Relaxed structures: Ge

In pure Ge, one Ge atom in 32 (site 2 of 2) was replaced by V, Cr or W. All runs used one cell of 32 atoms, in which the atoms and the lattice relaxed.

Ge (P63/mmc), relaxed in r2SCAN0:
{"group": "P6_3/mmc", "cell": {"a": 3.978, "c": 13.076}, "sites": [["Ge", "4e", 0, 0, 0.0932], ["Ge", "4f", "1/3", "2/3", 0.1559]]}

V substituting for Ge (site 2 of 2) in Ge (P63/mmc), 1 in 32, spin-polarized, relaxed in r2SCAN:
{"group": "P3m1", "cell": {"a": 8.013, "c": 13.223}, "sites": [["Ge", "1a", 0, 0, 0.345], ["Ge", "1b", "1/3", "2/3", 0.0951], ["Ge", "1b", "1/3", "2/3", 0.4054], ["Ge", "1b", "1/3", "2/3", 0.5916], ["Ge", "1b", "1/3", "2/3", 0.9089], ["Ge", "1c", "2/3", "1/3", 0.6567], ["Ge", "1c", "2/3", "1/3", 0.8411], ["Ge", "3d", 0.1668, 0.3335, 0.844], ["Ge", "3d", 0.1668, 0.3336, 0.6568], ["Ge", "3d", 0.3315, 0.1658, 0.4084], ["Ge", "3d", 0.3335, 0.1667, 0.0917], ["Ge", "3d", 0.3346, 0.1673, 0.5933], ["Ge", "3d", 0.3362, 0.1681, 0.9071], ["Ge", "3d", 0.501, 0.0019, 0.3434], ["Ge", "3d", 0.5016, 0.0032, 0.1552], ["V", "1a", 0, 0, 0.1567]]}

V substituting for Ge (site 2 of 2) in Ge (P63/mmc), 1 in 32, spin-polarized, relaxed in PBEsol (doubtful):
{"group": "P3m1", "cell": {"a": 7.999, "c": 13.194}, "sites": [["Ge", "1a", 0, 0, 0.3455], ["Ge", "1b", "1/3", "2/3", 0.095], ["Ge", "1b", "1/3", "2/3", 0.4054], ["Ge", "1b", "1/3", "2/3", 0.5917], ["Ge", "1b", "1/3", "2/3", 0.9086], ["Ge", "1c", "2/3", "1/3", 0.6575], ["Ge", "1c", "2/3", "1/3", 0.8432], ["Ge", "3d", 0.1668, 0.3335, 0.6566], ["Ge", "3d", 0.1669, 0.3338, 0.8439], ["Ge", "3d", 0.3253, 0.1627, 0.0925], ["Ge", "3d", 0.3341, 0.1671, 0.4078], ["Ge", "3d", 0.3344, 0.1672, 0.9068], ["Ge", "3d", 0.3347, 0.1673, 0.5933], ["Ge", "3d", 0.5005, 0.0009, 0.3423], ["Ge", "3d", 0.5014, 0.0029, 0.1542], ["V", "1a", 0, 0, 0.161]]}

V substituting for Ge (site 2 of 2) in Ge (P63/mmc), 1 in 32, spin-polarized, relaxed in r2SCAN+rVV10:
{"group": "P3m1", "cell": {"a": 7.982, "c": 13.182}, "sites": [["Ge", "1a", 0, 0, 0.3453], ["Ge", "1b", "1/3", "2/3", 0.095], ["Ge", "1b", "1/3", "2/3", 0.4054], ["Ge", "1b", "1/3", "2/3", 0.5916], ["Ge", "1b", "1/3", "2/3", 0.9089], ["Ge", "1c", "2/3", "1/3", 0.657], ["Ge", "1c", "2/3", "1/3", 0.8414], ["Ge", "3d", 0.1668, 0.3335, 0.8438], ["Ge", "3d", 0.1668, 0.3336, 0.6567], ["Ge", "3d", 0.3317, 0.1659, 0.4085], ["Ge", "3d", 0.3332, 0.1666, 0.0916], ["Ge", "3d", 0.3348, 0.1674, 0.5933], ["Ge", "3d", 0.3361, 0.168, 0.9072], ["Ge", "3d", 0.501, 0.0019, 0.3433], ["Ge", "3d", 0.5016, 0.0032, 0.1551], ["V", "1a", 0, 0, 0.157]]}

V substituting for Ge (site 2 of 2) in Ge (P63/mmc), 1 in 32, spin-polarized, relaxed in r2SCAN0:
{"group": "P3m1", "cell": {"a": 7.963, "c": 13.171}, "sites": [["Ge", "1a", 0, 0, 0.348], ["Ge", "1b", "1/3", "2/3", 0.095], ["Ge", "1b", "1/3", "2/3", 0.4052], ["Ge", "1b", "1/3", "2/3", 0.5912], ["Ge", "1b", "1/3", "2/3", 0.909], ["Ge", "1c", "2/3", "1/3", 0.6572], ["Ge", "1c", "2/3", "1/3", 0.8413], ["Ge", "3d", 0.1669, 0.3338, 0.6565], ["Ge", "3d", 0.1669, 0.3338, 0.8435], ["Ge", "3d", 0.3328, 0.1664, 0.4092], ["Ge", "3d", 0.3342, 0.1671, 0.0903], ["Ge", "3d", 0.335, 0.1675, 0.5937], ["Ge", "3d", 0.3361, 0.1681, 0.9065], ["Ge", "3d", 0.5011, 0.0022, 0.3433], ["Ge", "3d", 0.502, 0.004, 0.1552], ["V", "1a", 0, 0, 0.1588]]}

V substituting for Ge (site 2 of 2) in Ge (P63/mmc), 1 in 32, spin-polarized, relaxed in HSE06:
{"group": "P3m1", "cell": {"a": 8.027, "c": 13.268}, "sites": [["Ge", "1a", 0, 0, 0.3474], ["Ge", "1b", "1/3", "2/3", 0.0952], ["Ge", "1b", "1/3", "2/3", 0.4051], ["Ge", "1b", "1/3", "2/3", 0.5912], ["Ge", "1b", "1/3", "2/3", 0.9092], ["Ge", "1c", "2/3", "1/3", 0.6572], ["Ge", "1c", "2/3", "1/3", 0.8414], ["Ge", "3d", 0.1669, 0.3337, 0.6565], ["Ge", "3d", 0.1669, 0.3338, 0.8436], ["Ge", "3d", 0.3326, 0.1663, 0.409], ["Ge", "3d", 0.3326, 0.1663, 0.0907], ["Ge", "3d", 0.335, 0.1675, 0.5936], ["Ge", "3d", 0.336, 0.168, 0.9066], ["Ge", "3d", 0.5011, 0.0022, 0.3431], ["Ge", "3d", 0.5021, 0.0042, 0.155], ["V", "1a", 0, 0, 0.1589]]}

Cr substituting for Ge (site 2 of 2) in Ge (P63/mmc), 1 in 32, spin-polarized, relaxed in r2SCAN:
{"group": "P3m1", "cell": {"a": 8.013, "c": 13.165}, "sites": [["Cr", "1a", 0, 0, 0.159], ["Ge", "1a", 0, 0, 0.3459], ["Ge", "1b", "1/3", "2/3", 0.094], ["Ge", "1b", "1/3", "2/3", 0.4059], ["Ge", "1b", "1/3", "2/3", 0.5926], ["Ge", "1b", "1/3", "2/3", 0.9074], ["Ge", "1c", "2/3", "1/3", 0.656], ["Ge", "1c", "2/3", "1/3", 0.8435], ["Ge", "3d", 0.1667, 0.3335, 0.6559], ["Ge", "3d", 0.1668, 0.3336, 0.8441], ["Ge", "3d", 0.3299, 0.1649, 0.0926], ["Ge", "3d", 0.3337, 0.1669, 0.4072], ["Ge", "3d", 0.3337, 0.1669, 0.5936], ["Ge", "3d", 0.3339, 0.1669, 0.9065], ["Ge", "3d", 0.5002, 0.0004, 0.3435], ["Ge", "3d", 0.5006, 0.0012, 0.1552]]}

Cr substituting for Ge (site 2 of 2) in Ge (P63/mmc), 1 in 32, spin-polarized, relaxed in PBEsol:
{"group": "P3m1", "cell": {"a": 8.005, "c": 13.149}, "sites": [["Cr", "1a", 0, 0, 0.1585], ["Ge", "1a", 0, 0, 0.3422], ["Ge", "1b", "1/3", "2/3", 0.0948], ["Ge", "1b", "1/3", "2/3", 0.4056], ["Ge", "1b", "1/3", "2/3", 0.5922], ["Ge", "1b", "1/3", "2/3", 0.9081], ["Ge", "1c", "2/3", "1/3", 0.6566], ["Ge", "1c", "2/3", "1/3", 0.8443], ["Ge", "3d", 0.1666, 0.3333, 0.6564], ["Ge", "3d", 0.1667, 0.3333, 0.8443], ["Ge", "3d", 0.3256, 0.1628, 0.0943], ["Ge", "3d", 0.3329, 0.1665, 0.4065], ["Ge", "3d", 0.3336, 0.1668, 0.9077], ["Ge", "3d", 0.3339, 0.1669, 0.5929], ["Ge", "3d", 0.5003, 0.0006, 0.3427], ["Ge", "3d", 0.501, 0.0019, 0.1545]]}

Cr substituting for Ge (site 2 of 2) in Ge (P63/mmc), 1 in 32, spin-polarized, relaxed in r2SCAN+rVV10:
{"group": "P3m1", "cell": {"a": 7.983, "c": 13.119}, "sites": [["Cr", "1a", 0, 0, 0.1592], ["Ge", "1a", 0, 0, 0.3459], ["Ge", "1b", "1/3", "2/3", 0.094], ["Ge", "1b", "1/3", "2/3", 0.4059], ["Ge", "1b", "1/3", "2/3", 0.5925], ["Ge", "1b", "1/3", "2/3", 0.9075], ["Ge", "1c", "2/3", "1/3", 0.6561], ["Ge", "1c", "2/3", "1/3", 0.8436], ["Ge", "3d", 0.1667, 0.3335, 0.6559], ["Ge", "3d", 0.1668, 0.3336, 0.844], ["Ge", "3d", 0.3296, 0.1648, 0.0926], ["Ge", "3d", 0.3338, 0.1669, 0.4072], ["Ge", "3d", 0.3338, 0.1669, 0.5936], ["Ge", "3d", 0.3338, 0.1669, 0.9065], ["Ge", "3d", 0.5002, 0.0004, 0.3434], ["Ge", "3d", 0.5006, 0.0012, 0.1552]]}

W substituting for Ge (site 2 of 2) in Ge (P63/mmc), 1 in 32, spin-polarized, relaxed in r2SCAN:
{"group": "P3m1", "cell": {"a": 8.026, "c": 13.181}, "sites": [["Ge", "1a", 0, 0, 0.3465], ["Ge", "1b", "1/3", "2/3", 0.0937], ["Ge", "1b", "1/3", "2/3", 0.4063], ["Ge", "1b", "1/3", "2/3", 0.5929], ["Ge", "1b", "1/3", "2/3", 0.9072], ["Ge", "1c", "2/3", "1/3", 0.6553], ["Ge", "1c", "2/3", "1/3", 0.8423], ["Ge", "3d", 0.0002, 0.5001, 0.1562], ["Ge", "3d", 0.1668, 0.3337, 0.656], ["Ge", "3d", 0.1669, 0.3339, 0.8441], ["Ge", "3d", 0.3336, 0.1668, 0.5941], ["Ge", "3d", 0.3342, 0.1671, 0.4079], ["Ge", "3d", 0.3344, 0.1672, 0.9053], ["Ge", "3d", 0.3348, 0.1674, 0.0918], ["Ge", "3d", 0.5002, 0.0004, 0.3443], ["W", "1a", 0, 0, 0.1571]]}

W substituting for Ge (site 2 of 2) in Ge (P63/mmc), 1 in 32, spin-polarized, relaxed in PBEsol:
{"group": "P3m1", "cell": {"a": 8.018, "c": 13.179}, "sites": [["Ge", "1a", 0, 0, 0.3457], ["Ge", "1b", "1/3", "2/3", 0.0939], ["Ge", "1b", "1/3", "2/3", 0.4062], ["Ge", "1b", "1/3", "2/3", 0.5928], ["Ge", "1b", "1/3", "2/3", 0.9076], ["Ge", "1c", "2/3", "1/3", 0.6559], ["Ge", "1c", "2/3", "1/3", 0.8427], ["Ge", "3d", 0.1668, 0.3336, 0.6564], ["Ge", "3d", 0.167, 0.3339, 0.8441], ["Ge", "3d", 0.3311, 0.1655, 0.0922], ["Ge", "3d", 0.3338, 0.1669, 0.5938], ["Ge", "3d", 0.3341, 0.167, 0.9057], ["Ge", "3d", 0.3342, 0.1671, 0.4076], ["Ge", "3d", 0.5, 0, 0.1557], ["Ge", "3d", 0.5002, 0.0003, 0.3436], ["W", "1a", 0, 0, 0.158]]}

W substituting for Ge (site 2 of 2) in Ge (P63/mmc), 1 in 32, spin-polarized, relaxed in r2SCAN+rVV10:
{"group": "P3m1", "cell": {"a": 7.997, "c": 13.137}, "sites": [["Ge", "1a", 0, 0, 0.3468], ["Ge", "1b", "1/3", "2/3", 0.0937], ["Ge", "1b", "1/3", "2/3", 0.4062], ["Ge", "1b", "1/3", "2/3", 0.5928], ["Ge", "1b", "1/3", "2/3", 0.9073], ["Ge", "1c", "2/3", "1/3", 0.6554], ["Ge", "1c", "2/3", "1/3", 0.8423], ["Ge", "3d", 0.0002, 0.5001, 0.1562], ["Ge", "3d", 0.1669, 0.3337, 0.656], ["Ge", "3d", 0.167, 0.334, 0.844], ["Ge", "3d", 0.3337, 0.1669, 0.5941], ["Ge", "3d", 0.3343, 0.1672, 0.408], ["Ge", "3d", 0.3344, 0.1672, 0.9053], ["Ge", "3d", 0.335, 0.1675, 0.0916], ["Ge", "3d", 0.5002, 0.0005, 0.3442], ["W", "1a", 0, 0, 0.1573]]}

W substituting for Ge (site 2 of 2) in Ge (P63/mmc), 1 in 32, spin-polarized, relaxed in r2SCAN0:
{"group": "P3m1", "cell": {"a": 7.976, "c": 13.123}, "sites": [["Ge", "1a", 0, 0, 0.3479], ["Ge", "1b", "1/3", "2/3", 0.0936], ["Ge", "1b", "1/3", "2/3", 0.4064], ["Ge", "1b", "1/3", "2/3", 0.5928], ["Ge", "1b", "1/3", "2/3", 0.9073], ["Ge", "1c", "2/3", "1/3", 0.6557], ["Ge", "1c", "2/3", "1/3", 0.8422], ["Ge", "3d", 0.0002, 0.5001, 0.1563], ["Ge", "3d", 0.1668, 0.3336, 0.656], ["Ge", "3d", 0.167, 0.3339, 0.8439], ["Ge", "3d", 0.3338, 0.1669, 0.594], ["Ge", "3d", 0.3345, 0.1672, 0.4082], ["Ge", "3d", 0.3346, 0.1673, 0.9052], ["Ge", "3d", 0.3368, 0.1684, 0.0913], ["Ge", "3d", 0.5003, 0.0005, 0.3442], ["W", "1a", 0, 0, 0.1571]]}

W substituting for Ge (site 2 of 2) in Ge (P63/mmc), 1 in 32, spin-polarized, relaxed in HSE06:
{"group": "P3m1", "cell": {"a": 8.041, "c": 13.218}, "sites": [["Ge", "1a", 0, 0, 0.3472], ["Ge", "1b", "1/3", "2/3", 0.0938], ["Ge", "1b", "1/3", "2/3", 0.4062], ["Ge", "1b", "1/3", "2/3", 0.5928], ["Ge", "1b", "1/3", "2/3", 0.9074], ["Ge", "1c", "2/3", "1/3", 0.6555], ["Ge", "1c", "2/3", "1/3", 0.8424], ["Ge", "3d", 0.0001, 0.5001, 0.1562], ["Ge", "3d", 0.1668, 0.3337, 0.6559], ["Ge", "3d", 0.167, 0.334, 0.844], ["Ge", "3d", 0.3337, 0.1668, 0.594], ["Ge", "3d", 0.3343, 0.1671, 0.9052], ["Ge", "3d", 0.3344, 0.1672, 0.4079], ["Ge", "3d", 0.3353, 0.1677, 0.0916], ["Ge", "3d", 0.5002, 0.0005, 0.3442], ["W", "1a", 0, 0, 0.1573]]}
